Relaxed structures: CaGaGeH

In CaGaGeH, every Ge atom was replaced by Si or Sn. Each began in the structure of CaGaGeH, and the atoms and the lattice relaxed within its symmetry.

CaGaGeH (P3m1), relaxed in PBEsol (VASP):
{"group": "P3m1", "cell": {"a": 4.102, "c": 4.659}, "sites": [["Ca", "1b", "1/3", "2/3", 0.9971], ["Ga", "1a", 0, 0, 0.5627], ["Ge", "1c", "2/3", "1/3", 0.4239], ["H", "1a", 0, 0, 0.935]]}

CaGaGeH (P3m1), relaxed in TPSS (VASP):
{"group": "P3m1", "cell": {"a": 4.127, "c": 4.732}, "sites": [["Ca", "1b", "1/3", "2/3", 0.9973], ["Ga", "1a", 0, 0, 0.5628], ["Ge", "1c", "2/3", "1/3", 0.427], ["H", "1a", 0, 0, 0.9317]]}

CaGaSiH (P3m1), relaxed in PBEsol (VASP):
{"group": "P3m1", "cell": {"a": 4.056, "c": 4.631}, "sites": [["Ca", "1b", "1/3", "2/3", 0.9965], ["Ga", "1a", 0, 0, 0.5555], ["H", "1a", 0, 0, 0.9328], ["Si", "1c", "2/3", "1/3", 0.434]]}

CaGaSiH (P3m1), relaxed in PBE (GPAW):
{"group": "P3m1", "cell": {"a": 4.115, "c": 4.786}, "sites": [["Ca", "1b", "1/3", "2/3", 0.9993], ["Ga", "1a", 0, 0, 0.5557], ["H", "1a", 0, 0, 0.9317], ["Si", "1c", "2/3", "1/3", 0.4322]]}

CaGaSiH (P3m1), relaxed in TPSS (VASP):
{"group": "P3m1", "cell": {"a": 4.076, "c": 4.725}, "sites": [["Ca", "1b", "1/3", "2/3", 0.9971], ["Ga", "1a", 0, 0, 0.5557], ["H", "1a", 0, 0, 0.9286], ["Si", "1c", "2/3", "1/3", 0.4374]]}

CaGaSnH (P3m1), relaxed in PBEsol (VASP):
{"group": "P3m1", "cell": {"a": 4.33, "c": 4.828}, "sites": [["Ca", "1b", "1/3", "2/3", 0.9714], ["Ga", "1a", 0, 0, 0.5872], ["H", "1a", 0, 0, 0.9427], ["Sn", "1c", "2/3", "1/3", 0.4174]]}

CaGaSnH (P3m1), relaxed in PBE (GPAW):
{"group": "P3m1", "cell": {"a": 4.391, "c": 4.986}, "sites": [["Ca", "1b", "1/3", "2/3", 0.9724], ["Ga", "1a", 0, 0, 0.5856], ["H", "1a", 0, 0, 0.9408], ["Sn", "1c", "2/3", "1/3", 0.42]]}

CaGaSnH (P3m1), relaxed in TPSS (VASP):
{"group": "P3m1", "cell": {"a": 4.364, "c": 4.911}, "sites": [["Ca", "1b", "1/3", "2/3", 0.9726], ["Ga", "1a", 0, 0, 0.5873], ["H", "1a", 0, 0, 0.9383], ["Sn", "1c", "2/3", "1/3", 0.4206]]}

CaGaSnH (P3m1), held on the lattice of CaGaGeH, relaxed in PBEsol (VASP):
{"group": "P3m1", "cell": {"a": 4.103, "c": 4.658}, "sites": [["Ca", "1b", "1/3", "2/3", 0.9667], ["Ga", "1a", 0, 0, 0.5916], ["H", "1a", 0, 0, 0.9557], ["Sn", "1c", "2/3", "1/3", 0.4048]]}

CaGaSnH (P3m1), held on the lattice of CaGaGeH, relaxed in PBE (GPAW):
{"group": "P3m1", "cell": {"a": 4.166, "c": 4.816}, "sites": [["Ca", "1b", "1/3", "2/3", 0.9684], ["Ga", "1a", 0, 0, 0.5894], ["H", "1a", 0, 0, 0.953], ["Sn", "1c", "2/3", "1/3", 0.408]]}

CaGaSnH (P3m1), held on the lattice of CaGaGeH, relaxed in TPSS (VASP):
{"group": "P3m1", "cell": {"a": 4.128, "c": 4.73}, "sites": [["Ca", "1b", "1/3", "2/3", 0.9679], ["Ga", "1a", 0, 0, 0.5916], ["H", "1a", 0, 0, 0.9513], ["Sn", "1c", "2/3", "1/3", 0.4079]]}
